Computed properties of TaNbAs2 (Cm)

This crystal was derived from TaNbP2 (Cm; itself made from NbP by substitution) by replacing P by As.

How was it computed?
The geometry is from r2SCAN (VASP, 450 eV cutoff) under symmetry constraints. Values from PBEsol (VASP) and the machine-learned potential PET-OMat-S follow a separate relaxation.

Computing times, on virtual CPUs of a shared Intel Xeon server
Method | k-points | One run
r2SCAN (VASP) | 7×7×3 | not given
r2SCAN (GPAW) | 7×7×3 | 4 min on 8 CPUs
PBEsol (VASP) | 7×7×3 | not given
LAK (VASP) | 7×7×3 | not given
r2SCANh (VASP) | 4×4×2 | not given
PET-OMat-S | n/a | under 1 s on 1 CPU
One run is the wall time to compute the 12-atom cell from scratch, at fixed geometry with those k-points, plus any analysis of its bands, orbitals and charges, which differs between methods.

What does the calculation predict?
Property | r2SCAN | PBEsol | PET-OMat-S
Formation energy (eV/atom) | −0.714 | −0.674 | −0.591
Volume per atom (Å³) | 17.48 | 17.12 | 17.75
Bulk modulus (GPa) | n/a | n/a | 168

It has no band gap in r2SCAN.

What is known of its stability?
At 0 K, PET-OMat-S finds no imaginary vibration in a supercell of 48 atoms.

Where are the atoms?
data_TaNbAs2
_symmetry_space_group_name_H-M 'Cm'
_symmetry_Int_Tables_number 8
_cell_length_a 12.245
_cell_length_b 3.446
_cell_length_c 10.366
_cell_angle_alpha 90
_cell_angle_beta 106.37
_cell_angle_gamma 90
loop_
_atom_site_label
_atom_site_fract_x
_atom_site_fract_y
_atom_site_fract_z
As1 0.917 0 0.9725
As2 0.1679 0 0.8892
As3 0.9176 0 0.6391
As4 0.1679 0 0.5562
As5 0.9174 0 0.3056
As6 0.1669 0 0.2223
Nb1 0.5 0 0.8337
Nb2 0.5 0 0.4999
Nb3 0.7499 0 0.4168
Ta1 0.7505 0 0.7499
Ta2 0.4992 0 0.1659
Ta3 0.75 0 0.0835

Ta has 6 As at 2.61 to 2.63 Å; Nb has 6 As at 2.62 to 2.63 Å.